Relaxed structures: Ga7P2As4Sb

In Ga7P2As4Sb, every As atom was replaced by N or Bi. Each began in the structure of Ga7P2As4Sb, and the atoms and the lattice relaxed within its symmetry.

Ga7P2N4Sb (R3m), relaxed in r2SCAN+rVV10:
{"group": "R3m", "cell": {"a": 3.338, "c": 69.501}, "sites": [["Ga", "3a", 0, 0, 0.0034], ["Ga", "3a", 0, 0, 0.1389], ["Ga", "3a", 0, 0, 0.2996], ["Ga", "3a", 0, 0, 0.4356], ["Ga", "3a", 0, 0, 0.5456], ["Ga", "3a", 0, 0, 0.7192], ["Ga", "3a", 0, 0, 0.842], ["N", "3a", 0, 0, 0.1105], ["N", "3a", 0, 0, 0.5165], ["N", "3a", 0, 0, 0.8135], ["N", "3a", 0, 0, 0.9761], ["P", "3a", 0, 0, 0.4016], ["P", "3a", 0, 0, 0.6863], ["Sb", "3a", 0, 0, 0.2613]]}

Ga7P2Bi4Sb (R3m), relaxed in r2SCAN+rVV10:
{"group": "R3m", "cell": {"a": 4.269, "c": 73.45}, "sites": [["Bi", "3a", 0, 0, 0.1019], ["Bi", "3a", 0, 0, 0.5369], ["Bi", "3a", 0, 0, 0.8194], ["Bi", "3a", 0, 0, 0.9692], ["Ga", "3a", 0, 0, 0.0064], ["Ga", "3a", 0, 0, 0.1387], ["Ga", "3a", 0, 0, 0.2889], ["Ga", "3a", 0, 0, 0.4211], ["Ga", "3a", 0, 0, 0.574], ["Ga", "3a", 0, 0, 0.7137], ["Ga", "3a", 0, 0, 0.8563], ["P", "3a", 0, 0, 0.3892], ["P", "3a", 0, 0, 0.6815], ["Sb", "3a", 0, 0, 0.2529]]}
